Relaxed structures: TiVSi2

The amount of W in TiVSi2 was varied, by putting it in place of one V atom in cells of 32 and 16 atoms. In each cell the atoms and the lattice relaxed.

W substituting for V in TiVSi2 (Pmmm), 12.5% W, relaxed in r2SCAN (VASP):
{"group": "Fmmm", "cell": {"a": 8.478, "b": 13.744, "c": 15.017}, "sites": [["Si", "16j", 0.25, 0.25, 0.1252], ["Si", "16m", 0, 0.125, 0.1255], ["Si", "16m", 0, 0.1266, 0.3739], ["Si", "16n", 0.2437, 0, 0.1252], ["Ti", "16k", 0.25, 0.125, 0.25], ["Ti", "16o", 0.2465, 0.1258, 0], ["V", "4a", 0, 0, 0], ["V", "8c", 0, 0.25, 0.25], ["V", "8h", 0, 0.249, 0.5], ["V", "8i", 0, 0, 0.2515], ["W", "4b", 0, 0, 0.5]]}

W substituting for V in TiVSi2 (Pmmm), 12.5% W, relaxed in LDA (VASP):
{"group": "Fmmm", "cell": {"a": 8.329, "b": 13.506, "c": 14.992}, "sites": [["Si", "16j", 0.25, 0.25, 0.1253], ["Si", "16m", 0, 0.1254, 0.1253], ["Si", "16m", 0, 0.1265, 0.3735], ["Si", "16n", 0.2442, 0, 0.1253], ["Ti", "16k", 0.25, 0.125, 0.25], ["Ti", "16o", 0.2462, 0.1259, 0], ["V", "4a", 0, 0, 0], ["V", "8c", 0, 0.25, 0.25], ["V", "8h", 0, 0.2486, 0.5], ["V", "8i", 0, 0, 0.2507], ["W", "4b", 0, 0, 0.5]]}

W substituting for V in TiVSi2 (Pmmm), 25% W, relaxed in r2SCAN (VASP):
{"group": "Immm", "cell": {"a": 6.86, "b": 7.501, "c": 8.576}, "sites": [["Si", "8l", 0, 0.2498, 0.2557], ["Si", "8n", 0.2477, 0.2483, 0.5], ["Ti", "8m", 0.2486, 0.5, 0.2476], ["V", "2b", 0, 0.5, 0.5], ["V", "2c", 0, 0, 0.5], ["V", "2d", 0, 0.5, 0], ["W", "2a", 0, 0, 0]]}

W substituting for V in TiVSi2 (Pmmm), 25% W, relaxed in LDA (VASP):
{"group": "Immm", "cell": {"a": 6.711, "b": 7.504, "c": 8.457}, "sites": [["Si", "8l", 0, 0.2498, 0.2551], ["Si", "8n", 0.2474, 0.2475, 0.5], ["Ti", "8m", 0.2484, 0.5, 0.2475], ["V", "2b", 0, 0.5, 0.5], ["V", "2c", 0, 0, 0.5], ["V", "2d", 0, 0.5, 0], ["W", "2a", 0, 0, 0]]}
